Computed properties of TiNbSi2 (P4/mmm)

This crystal was derived from TiNbC2 (P4/mmm; itself made from TiC by substitution) by replacing C by Si.

How was it computed?
Structure relaxed by PBE in the program VASP. Relaxed separately: the machine-learned potential PET-MAD-S 1.6.

Computing times, on virtual CPUs of a shared server
Method | k-points | One run
PBE (VASP) | 10×10×7 | 53 s on 1 CPU
r2SCAN (VASP) | 10×10×7 | 86 s on 1 CPU
PET-MAD-S 1.6 | n/a | under 1 s on 1 CPU
One run is the wall time to compute the 4-atom cell from scratch, at fixed geometry with those k-points, plus any analysis of its bands, orbitals and charges, which differs between methods.

The plasma energy is the unscreened one, from the bands' slopes on the Fermi surface, which was sampled on a fine grid of its own, and not on the k-mesh. It is not the plasmon's energy, which is shifted by transitions between bands. Among metals that have been measured, Drude fits to optical data mostly come within 10% of such values for simple and noble metals. They are up to about 40% lower for transition metals and their compounds, and lower still for strongly correlated ones. The mean over directions is a root mean square. The product ρλ of resistivity and mean free path follows from the Fermi surface alone, which was sampled on a fine grid of its own, and not on the k-mesh. It assumes one mean free path λ for all electrons, and gives neither ρ nor λ by itself. The smaller it is, the less resistivity a thin film's or wire's surfaces add. As a guide to real films it is rough: among metals that have been measured, fits to resistivity against thickness match it for some, and are larger for most, at times tenfold. The mean over directions is a harmonic one.

Where are the atoms?
data_TiNbSi2
_symmetry_space_group_name_H-M 'P4/mmm'
_symmetry_Int_Tables_number 123
_cell_length_a 3.622
_cell_length_b 3.622
_cell_length_c 5.116
_cell_angle_alpha 90
_cell_angle_beta 90
_cell_angle_gamma 90
loop_
_atom_site_label
_atom_site_fract_x
_atom_site_fract_y
_atom_site_fract_z
Si1 0 0 0.5
Si2 0.5 0.5 0
Ti1 0.5 0.5 0.5
Nb1 0 0 0

What is known of its stability?
At 0 K, PBE finds no imaginary vibration at the zone centre, though PET-MAD-S 1.6 finds it unstable, with imaginary vibration at the zone centre (down to 71i cm⁻¹).

What does the calculation predict?
Method | Formation energy (eV/atom) | Volume per atom (Å³) | Drude plasma energy (mean over directions), in eV | Resistivity times mean free path, ρλ (mean over directions), in 10⁻¹⁶ Ω m²
PBE | −0.344 | 16.78 | 3.92 | 12.60
PET-MAD-S 1.6 | −0.384 | 16.52 | n/a | n/a

It has no band gap in PBE, and the states at the Fermi level are mainly Ti d and Nb d.